Relaxed structures: AuTe2Cl

A uniaxial stress strained AuTe2Cl along [100]. Positive strain is tensile. The atoms and the rest of the lattice relaxed, so that the only stress is the imposed one.

AuTe2Cl (Cmcm), unstable to distortion according to a learned potential, relaxed in PBE (VASP):
{"group": "Cmcm", "cell": {"a": 4.116, "b": 12.541, "c": 8.774}, "sites": [["Au", "4c", 0, 0.0855, 0.75], ["Cl", "4c", 0, 0.173, 0.25], ["Te", "8f", 0, 0.3934, 0.0501]]}

AuTe2Cl (Cmcm), unstable to distortion according to a learned potential, relaxed in r2SCAN+D3(BJ) (GPAW):
{"group": "Cmcm", "cell": {"a": 4.048, "b": 11.977, "c": 8.776}, "sites": [["Au", "4c", 0, 0.0877, 0.75], ["Cl", "4c", 0, 0.1636, 0.25], ["Te", "8f", 0, 0.3902, 0.0505]]}

AuTe2Cl (Cmcm), -0.5% uniaxial strain along [100], relaxed in PBE (VASP):
{"group": "Cmcm", "cell": {"a": 4.095, "b": 12.541, "c": 8.801}, "sites": [["Au", "4c", 0, 0.0853, 0.75], ["Cl", "4c", 0, 0.1731, 0.25], ["Te", "8f", 0, 0.3934, 0.0501]]}

AuTe2Cl (Cmcm), +0.5% uniaxial strain along [100], relaxed in PBE (VASP):
{"group": "Cmcm", "cell": {"a": 4.136, "b": 12.54, "c": 8.748}, "sites": [["Au", "4c", 0, 0.0857, 0.75], ["Cl", "4c", 0, 0.1729, 0.25], ["Te", "8f", 0, 0.3934, 0.0502]]}

AuTe2Cl (Cmcm), +1% uniaxial strain along [100], relaxed in PBE (VASP):
{"group": "Cmcm", "cell": {"a": 4.157, "b": 12.539, "c": 8.722}, "sites": [["Au", "4c", 0, 0.0859, 0.75], ["Cl", "4c", 0, 0.1728, 0.25], ["Te", "8f", 0, 0.3934, 0.0503]]}

AuTe2Cl (Cmcm), +1% uniaxial strain along [100], relaxed in r2SCAN+D3(BJ) (GPAW):
{"group": "Cmcm", "cell": {"a": 4.088, "b": 11.978, "c": 8.717}, "sites": [["Au", "4c", 0, 0.0883, 0.75], ["Cl", "4c", 0, 0.1632, 0.25], ["Te", "8f", 0, 0.3902, 0.0504]]}

AuTe2Cl (Cmcm), +1% uniaxial strain along [100], other dimensions held, relaxed in PBE (VASP):
{"group": "Cmcm", "cell": {"a": 4.157, "b": 12.541, "c": 8.774}, "sites": [["Au", "4c", 0, 0.0853, 0.75], ["Cl", "4c", 0, 0.1732, 0.25], ["Te", "8f", 0, 0.3936, 0.0513]]}
